Monoclinic GaPS2Te2 from first principles

GaPS2Te2 was built from AlPS2Te2 (C2; itself made from BPS4 by substitution) by replacing Al by Ga.

We optimised the atoms and lattice with plane-wave PBE+D3(BJ) in VASP, keeping the symmetry.

Computing times, on virtual CPUs of a shared server
Method | k-points | One run
PBE+D3(BJ) (VASP) | 5×5×6 | 3.8 min on 1 CPU
One run is the wall time to compute the 6-atom cell from scratch, at fixed geometry with those k-points, plus any analysis of its bands, orbitals and charges, which differs between methods.

Spin-orbit coupling is left out of the properties listed below, though the crystal holds Te. The formation energy's elemental references include orthorhombic P and the S8 molecule.

The crystal is monoclinic (C2). Its primitive cell in fractional coordinates:
a, b, c = 6.42, 6.42, 6.066 Å; α, β, γ = 119.02°, 119.02°, 96.83°
Ga 0.9991 0.0009 0.5
P 0.0098 0.9902 0
S 0.9428 0.6852 0.5848
S 0.3148 0.0572 0.4152
Te 0.1347 0.4012 0.0497
Te 0.5988 0.8653 0.9503

Ga has 2 S at 2.35 and 2 Te at 2.61 Å.

Method | Band gap (eV) | Formation energy (eV/atom) | Volume per atom (Å³)
PBE+D3(BJ) | 0.19 | −0.164 | 28.23

The PBE+D3(BJ) gap is so narrow that the bands may be crossed or inverted. The machine-learned potential PET-OMAD-S+D3(BJ) has no result, as it relaxes the crystal to another structure.